Trigonal Pt3Pd2 from first principles

This crystal was built from Pt3Au2 (P-3m1) by replacing Au by Pd.

Structure relaxed by r2SCAN in our DFT code. Also run on that structure: RPA@r2SCAN (VASP). Relaxed separately: the hybrid HSE06 (our DFT code) and PBEsol (our DFT code).

Computing times, on virtual CPUs of a shared AMD EPYC server
Method | k-points | One run
r2SCAN (our DFT code) | 15×15×3 | 44 s on 1 CPU
PBEsol (our DFT code) | 15×15×3 | 25 s on 1 CPU
LAK (VASP) | 15×15×3 | not given
MS0 (VASP) | 15×15×3 | not given
HSE06 (our DFT code) | 12×12×3 | 56 s on 4 CPUs
RPA@r2SCAN (VASP) | n/a | not given
PBEsol+DMFT (w2dynamics) | 22×22×4 | not given
One run is the wall time to compute the 5-atom cell from scratch, at fixed geometry with those k-points, plus any analysis of its bands, orbitals and charges, which differs between methods. The RPA's time for a cell covers about twenty starts of its program, on the primitive cell and several k-meshes, which count as one run. DMFT's k-points and times are for primitive cells, which can have fewer atoms, and one run covers its bands and all the iterations of its loop.

The RPA's numerical error is about 5 meV per atom in a crystal with a clear gap and 15 in one without, or at times three times that, so it doesn't resolve smaller differences. HSE06 tends to make a metal's bands too wide and its moments too large, so a GGA is often nearer to measurement. The density of states is a broadened average over interpolated bands, and can be 20% or more from the value at the Fermi level itself.

The crystal is trigonal, P-3m1 (No. 164), with a = 2.755 Å, c = 11.511 Å. Its sites are Pt 1a (0, 0, 0), 2d (1/3, 2/3, 0.3975); Pd 2d (2/3, 1/3, 0.1980).

At 0 K, r2SCAN finds no imaginary vibration at the zone centre.

Formation energy (eV/atom): r2SCAN gives −0.016, HSE06 gives −0.018, PBEsol gives −0.011, RPA@r2SCAN gives −0.015
Volume per atom (Å³): r2SCAN gives 15.14, HSE06 gives 15.01, PBEsol gives 14.83
Bulk modulus (GPa): HSE06 gives 236, PBEsol gives 255
Density of states at E_F (states/eV per atom): r2SCAN gives 1.71, HSE06 gives 1.18, PBEsol gives 1.80
Shear modulus (GPa): HSE06 gives 39, PBEsol gives 67
Debye temperature from elasticity (K): HSE06 gives 205, PBEsol gives 265
Highest phonon at Γ (cm⁻¹): r2SCAN gives 203, HSE06 gives 204, PBEsol gives 212

It has no band gap in r2SCAN, and the states at the Fermi level are mainly Pt d and Pd d. It has none in HSE06 either. Dynamical mean-field theory (PBEsol+DMFT in w2dynamics; U = 5.1 eV and J = 0.7 eV on Pd d) describes the paramagnet at 600 K. Such results depend on U and J. The paramagnet is a Fermi liquid. It has a mass enhancement of 1.1 and no large unscreened d moment.